Relaxed structures: Pd4Ag3Cu

In Pd4Ag3Cu, one Ag atom in 12 (next to 4 Ag and 8 Pd) was replaced by Au or Hg. All runs used one cell of 32 atoms, in which the atoms and the lattice relaxed.

Pd4Ag3Cu (C2/m), relaxed in HSE06:
{"group": "C2/m", "cell": {"a": 5.587, "b": 5.583, "c": 8.453, "beta": 109.23}, "sites": [["Ag", "2b", 0, 0.5, 0], ["Ag", "4i", 0.2499, 0, 0.4997], ["Cu", "2a", 0, 0, 0], ["Pd", "8j", 0.1293, 0.25, 0.7586]]}

Au substituting for Ag (next to 4 Ag and 8 Pd) in Pd4Ag3Cu (C2/m), 1 in 12, relaxed in r2SCAN:
32
Lattice="0.0009 -7.879 0.0025 7.879 -0.0009 0.0025 1.9725 -1.9725 7.9132" pbc="T T T"
Ag 1.969 -5.908 0.005
Cu 3.941 -3.94 0.009
Ag 5.911 -1.972 0.006
Cu 7.879 -0.002 0.009
Pd 1.972 -7.881 1.903
Pd 5.91 -7.879 1.904
Pd 3.941 -5.911 1.903
Pd 7.879 -5.909 1.91
Pd 1.969 -3.939 1.908
Pd 5.912 -3.942 1.909
Pd 3.939 -1.97 1.902
Pd 7.881 -1.973 1.909
Ag 3.942 -7.881 3.958
Ag 7.881 -7.881 3.96
Ag 1.977 -5.916 3.959
Ag 5.906 -5.917 3.961
Ag 3.941 -3.941 3.957
Au 7.881 -3.942 3.959
Ag 1.977 -1.966 3.958
Ag 5.905 -1.966 3.96
Pd 1.973 -7.882 6.014
Pd 5.912 -7.881 6.016
Pd 3.943 -5.912 6.014
Pd 7.88 -5.911 6.01
Pd 1.971 -3.94 6.008
Pd 5.913 -3.943 6.011
Pd 3.941 -1.972 6.014
Pd 7.882 -1.974 6.011
Ag 7.884 -7.881 7.914
Cu 1.972 -5.911 7.906
Ag 3.941 -3.944 7.911
Cu 5.912 -1.973 7.912

Au substituting for Ag (next to 4 Ag and 8 Pd) in Pd4Ag3Cu (C2/m), 1 in 12, relaxed in PBEsol:
32
Lattice="-0.0009 -7.7917 0.0021 7.7918 0.0009 0.0021 1.9498 -1.9499 7.865" pbc="T T T"
Ag 1.946 -5.842 0.004
Cu 3.896 -3.895 0.006
Ag 5.845 -1.949 0.005
Cu 7.792 0 0.006
Pd 1.948 -7.793 1.896
Pd 5.843 -7.791 1.897
Pd 3.896 -5.844 1.896
Pd 7.791 -5.842 1.904
Pd 1.947 -3.895 1.902
Pd 5.845 -3.896 1.903
Pd 3.895 -1.948 1.895
Pd 7.793 -1.948 1.903
Ag 3.896 -7.793 3.933
Ag 7.792 -7.792 3.934
Ag 1.954 -5.85 3.935
Ag 5.839 -5.85 3.937
Ag 3.897 -3.896 3.932
Au 7.792 -3.896 3.934
Ag 1.954 -1.943 3.935
Ag 5.839 -1.943 3.936
Pd 1.949 -7.794 5.971
Pd 5.844 -7.792 5.974
Pd 3.898 -5.846 5.971
Pd 7.792 -5.844 5.968
Pd 1.948 -3.896 5.966
Pd 5.846 -3.897 5.968
Pd 3.897 -1.949 5.972
Pd 7.794 -1.95 5.968
Ag 7.794 -7.791 7.866
Cu 1.949 -5.845 7.86
Ag 3.896 -3.899 7.864
Cu 5.846 -1.95 7.864

Au substituting for Ag (next to 4 Ag and 8 Pd) in Pd4Ag3Cu (C2/m), 1 in 12, relaxed in HSE06:
32
Lattice="0.0023 -7.9064 0.0036 7.9064 -0.0024 0.0036 1.9808 -1.9808 7.9668" pbc="T T T"
Ag 1.977 -5.929 0.007
Cu 3.955 -3.954 0.009
Ag 5.932 -1.98 0.008
Cu 7.906 -0.003 0.009
Pd 1.98 -7.909 1.924
Pd 5.933 -7.908 1.926
Pd 3.957 -5.932 1.924
Pd 7.908 -5.929 1.932
Pd 1.975 -3.953 1.929
Pd 5.936 -3.957 1.931
Pd 3.953 -1.979 1.922
Pd 7.909 -1.984 1.931
Ag 3.958 -7.91 3.985
Ag 7.911 -7.911 3.988
Ag 1.983 -5.935 3.987
Ag 5.931 -5.936 3.99
Ag 3.956 -3.956 3.984
Au 7.909 -3.957 3.987
Ag 1.982 -1.976 3.986
Ag 5.93 -1.977 3.989
Pd 1.982 -7.911 6.049
Pd 3.959 -5.935 6.049
Pd 7.91 -5.932 6.045
Pd 1.978 -3.955 6.041
Pd 5.937 -3.959 6.045
Pd 3.956 -1.98 6.048
Pd 7.911 -1.985 6.045
Pd 5.934 -7.91 6.051
Ag 7.913 -7.911 7.969
Cu 1.981 -5.933 7.961
Ag 3.956 -3.959 7.965
Cu 5.935 -1.983 7.965

Hg substituting for Ag (next to 4 Ag and 8 Pd) in Pd4Ag3Cu (C2/m), 1 in 12, relaxed in r2SCAN:
32
Lattice="0 -7.9502 0.0028 7.9502 0 0.0029 1.9903 -1.9904 7.817" pbc="T T T"
Cu 0.001 -7.95 0.009
Cu 3.974 -7.949 0.006
Ag 1.985 -5.96 0.006
Cu 3.974 -3.976 0.009
Cu 7.951 -3.976 0.01
Pd 1.991 -7.952 1.873
Pd 5.961 -7.952 1.871
Pd 3.977 -5.966 1.873
Pd 7.949 -5.97 1.887
Pd 1.995 -3.974 1.884
Pd 5.956 -3.975 1.882
Pd 3.977 -1.986 1.868
Pd 7.95 -1.981 1.882
Ag 3.977 -7.952 3.908
Ag 7.951 -7.952 3.91
Ag 2.014 -5.989 3.912
Ag 5.939 -5.989 3.914
Ag 3.977 -3.976 3.908
Hg 7.951 -3.976 3.909
Ag 2.014 -1.964 3.911
Ag 5.939 -1.964 3.914
Pd 1.992 -7.952 5.949
Pd 3.977 -5.967 5.949
Pd 7.952 -5.972 5.939
Pd 1.997 -3.977 5.936
Pd 5.958 -3.979 5.94
Pd 3.976 -1.987 5.949
Pd 7.954 -1.983 5.94
Pd 5.963 -7.952 5.952
Ag 7.955 -7.951 7.819
Ag 3.976 -3.98 7.816
Ag 7.955 -3.98 7.811

Hg substituting for Ag (next to 4 Ag and 8 Pd) in Pd4Ag3Cu (C2/m), 1 in 12, relaxed in PBEsol:
32
Lattice="-0.0027 -7.8505 0.0023 7.8505 0.0027 0.0024 1.9642 -1.9643 7.7929" pbc="T T T"
Cu -0.002 -7.849 0.007
Cu 3.922 -7.848 0.004
Ag 1.96 -5.886 0.005
Cu 3.923 -3.925 0.007
Cu 7.85 -3.923 0.01
Pd 1.964 -7.851 1.874
Pd 5.883 -7.85 1.872
Pd 3.925 -5.89 1.874
Pd 7.848 -5.894 1.883
Pd 1.97 -3.924 1.881
Pd 5.878 -3.923 1.879
Pd 3.926 -1.959 1.87
Pd 7.849 -1.952 1.879
Ag 3.924 -7.851 3.896
Ag 7.849 -7.85 3.898
Ag 1.984 -5.91 3.901
Ag 5.865 -5.909 3.902
Ag 3.926 -3.925 3.895
Hg 7.85 -3.923 3.896
Ag 1.985 -1.941 3.9
Ag 5.866 -1.94 3.901
Pd 1.964 -7.851 5.924
Pd 5.884 -7.85 5.926
Pd 3.924 -5.891 5.924
Pd 7.85 -5.895 5.918
Pd 1.971 -3.926 5.915
Pd 5.881 -3.926 5.917
Pd 3.926 -1.961 5.923
Pd 7.852 -1.954 5.917
Ag 7.851 -7.849 7.795
Ag 3.925 -3.927 7.792
Ag 7.853 -3.926 7.787

Hg substituting for Ag (next to 4 Ag and 8 Pd) in Pd4Ag3Cu (C2/m), 1 in 12, relaxed in HSE06:
32
Lattice="0.0039 -8.0852 0.0027 8.0852 -0.0039 0.0027 2.025 -2.0251 7.6804" pbc="T T T"
Cu 4.046 -8.086 0.006
Cu 8.09 -8.089 0.013
Ag 2.021 -6.061 0.008
Cu 4.044 -4.046 0.01
Cu 8.088 -4.047 0.009
Pd 2.027 -8.089 1.841
Pd 6.067 -8.089 1.839
Pd 4.048 -6.068 1.841
Pd 4.045 -2.023 1.836
Pd 8.085 -6.071 1.863
Pd 2.026 -4.041 1.861
Pd 6.064 -4.046 1.859
Pd 8.086 -2.023 1.859
Ag 4.049 -8.09 3.838
Ag 8.09 -8.092 3.842
Ag 2.05 -6.091 3.843
Ag 6.043 -6.093 3.846
Ag 4.047 -4.045 3.839
Hg 8.087 -4.047 3.842
Ag 2.048 -1.999 3.844
Ag 6.041 -2.001 3.846
Pd 2.03 -8.089 5.842
Pd 6.067 -8.089 5.847
Pd 4.048 -6.071 5.842
Pd 8.089 -6.074 5.825
Pd 2.029 -4.045 5.822
Pd 6.065 -4.05 5.828
Pd 4.045 -2.023 5.844
Pd 8.091 -2.024 5.828
Ag 8.095 -8.088 7.68
Ag 4.043 -4.051 7.677
Ag 8.094 -4.054 7.675
